Relaxed structures: Co3Ni2O8

Films of Co3Ni2O8 with (100) faces were cut to different thicknesses. Each has the bulk's composition, and bare surfaces. Indices refer to the conventional cell of the ordered crystal (C2/m). The in-plane lattice was held at the bulk's, and all atoms relaxed.

The (100) surface of Co3Ni2O8 (C2/m), 4.4 Å film, spin-polarized, relaxed in r2SCAN:
13
Lattice="4.7857 0 0 0 5.5602 0 0 0 16.8197" pbc="T T F"
Ni 0.49 0 6.838
O 2.228 0 7.358
O 4.416 1.487 7.4
O 2.079 2.78 7.448
O 4.416 4.073 7.4
Co 2.877 1.391 8.41
Co 0.484 2.78 8.41
Co 2.877 4.169 8.41
O 1.337 1.487 9.42
O 3.674 2.78 9.372
O 1.337 4.073 9.42
O 3.526 0 9.462
Ni 0.478 0 9.982

The (100) surface of Co3Ni2O8 (C2/m), 4.4 Å film, spin-polarized, relaxed in PBEsol (doubtful):
13
Lattice="4.7857 0 0 0 5.5427 0 0 0 16.8197" pbc="T T F"
Ni 0.484 0 6.912
O 2.218 0 7.332
O 4.414 1.482 7.384
O 4.414 4.06 7.384
O 2.074 2.771 7.49
Co 2.877 1.361 8.41
Co 0.484 2.771 8.41
Co 2.877 4.182 8.41
O 3.679 2.771 9.33
O 1.339 1.482 9.436
O 1.339 4.06 9.436
O 3.536 0 9.487
Ni 0.484 0 9.908

The (100) surface of Co3Ni2O8 (C2/m), 8.9 Å film, spin-polarized, relaxed in r2SCAN:
26
Lattice="4.7857 0 0 0 5.5602 0 0 0 21.2653" pbc="T T F"
Ni 0.554 0 6.856
O 2.268 0 7.392
O 4.457 1.489 7.351
O 4.457 4.071 7.351
O 2.144 2.78 7.48
Co 0.514 2.78 8.305
Co 2.931 1.377 8.444
Co 2.931 4.183 8.444
O 3.656 0 9.365
O 3.781 2.78 9.37
O 1.354 1.498 9.473
O 1.354 4.062 9.473
Ni 0.481 0 10.341
Ni 0.971 2.78 10.924
O 0.099 1.282 11.792
O 0.099 4.278 11.792
O 2.457 0 11.895
O 2.582 2.78 11.901
Co 3.307 1.403 12.822
Co 3.307 4.157 12.822
Co 0.938 0 12.96
O 4.094 0 13.785
O 1.781 1.291 13.914
O 3.97 2.78 13.873
O 1.781 4.269 13.914
Ni 0.898 2.78 14.409

The (100) surface of Co3Ni2O8 (C2/m), 8.9 Å film, spin-polarized, relaxed in PBEsol (doubtful):
26
Lattice="4.7857 0 0 0 5.5427 0 0 0 21.2653" pbc="T T F"
Ni 0.652 0 6.989
O 2.356 0 7.447
O 4.512 1.462 7.402
O 4.512 4.08 7.402
O 2.222 2.771 7.564
Co 0.581 2.771 8.366
Co 3.042 1.361 8.5
Co 3.042 4.181 8.5
O 3.854 2.771 9.425
O 3.663 0 9.528
O 1.398 1.488 9.516
O 1.398 4.055 9.516
Ni 0.552 0 10.368
Ni 0.9 2.771 10.897
O 0.055 1.283 11.749
O 2.575 2.771 11.737
O 0.055 4.259 11.749
O 2.383 0 11.841
Co 3.196 1.41 12.765
Co 3.196 4.133 12.765
Co 0.871 0 12.9
O 4.016 0 13.701
O 3.882 2.771 13.818
O 1.726 1.309 13.864
O 1.726 4.234 13.864
Ni 0.8 2.771 14.276

The (100) surface of Co3Ni2O8 (C2/m), 13.3 Å film, spin-polarized, relaxed in r2SCAN:
39
Lattice="4.7857 0 0 0 5.5602 0 0 0 25.7109" pbc="T T F"
Ni 0.54 0 6.822
O 4.446 1.49 7.322
O 4.446 4.071 7.322
O 2.254 0 7.356
O 2.126 2.78 7.443
Co 0.502 2.78 8.277
Co 2.916 1.379 8.406
Co 2.916 4.181 8.406
O 3.638 0 9.327
O 3.763 2.78 9.334
O 1.348 1.502 9.448
O 1.348 4.059 9.448
Ni 0.451 0 10.289
Ni 1.011 2.78 10.911
O 0.129 1.278 11.755
O 0.129 4.283 11.755
O 2.558 0 11.904
O 2.596 2.78 11.945
Co 0.968 0 12.855
Co 3.361 1.404 12.855
Co 3.361 4.156 12.855
O 4.164 0 13.807
O 4.126 2.78 13.766
O 1.807 1.278 13.956
O 1.807 4.283 13.956
Ni 0.925 2.78 14.8
Ni 1.486 0 15.422
O 0.588 1.502 16.263
O 0.588 4.059 16.263
O 3.084 0 16.384
O 2.959 2.78 16.377
Co 3.806 1.379 17.304
Co 3.806 4.181 17.304
Co 1.434 2.78 17.433
O 4.596 2.78 18.268
O 4.468 0 18.355
O 2.276 1.49 18.389
O 2.276 4.071 18.389
Ni 1.396 0 18.889

The (100) surface of Co3Ni2O8 (C2/m), 13.3 Å film, spin-polarized, relaxed in PBEsol (doubtful):
39
Lattice="4.7857 0 0 0 5.5427 0 0 0 25.7109" pbc="T T F"
Ni 0.6 0 6.97
O 2.31 0 7.409
O 4.478 1.469 7.398
O 4.478 4.074 7.398
O 2.162 2.771 7.544
Co 0.539 2.771 8.385
Co 2.992 1.36 8.468
Co 2.992 4.183 8.468
O 3.778 2.771 9.399
O 3.615 0 9.501
O 1.383 1.483 9.507
O 1.383 4.059 9.507
Ni 0.514 0 10.334
Ni 1.03 2.771 10.932
O 0.136 1.275 11.747
O 0.136 4.268 11.747
O 2.547 0 11.922
O 2.598 2.771 11.941
Co 0.968 0 12.855
Co 3.361 1.397 12.855
Co 3.361 4.146 12.855
O 4.175 0 13.789
O 4.123 2.771 13.77
O 1.8 1.275 13.964
O 1.8 4.268 13.964
Ni 0.907 2.771 14.779
Ni 1.422 0 15.377
O 3.107 0 16.209
O 0.553 1.483 16.204
O 0.553 4.059 16.204
O 2.944 2.771 16.312
Co 3.73 1.36 17.243
Co 3.73 4.183 17.243
Co 1.397 2.771 17.326
O 4.56 2.771 18.167
O 4.411 0 18.302
O 2.244 1.469 18.313
O 2.244 4.074 18.313
Ni 1.336 0 18.741
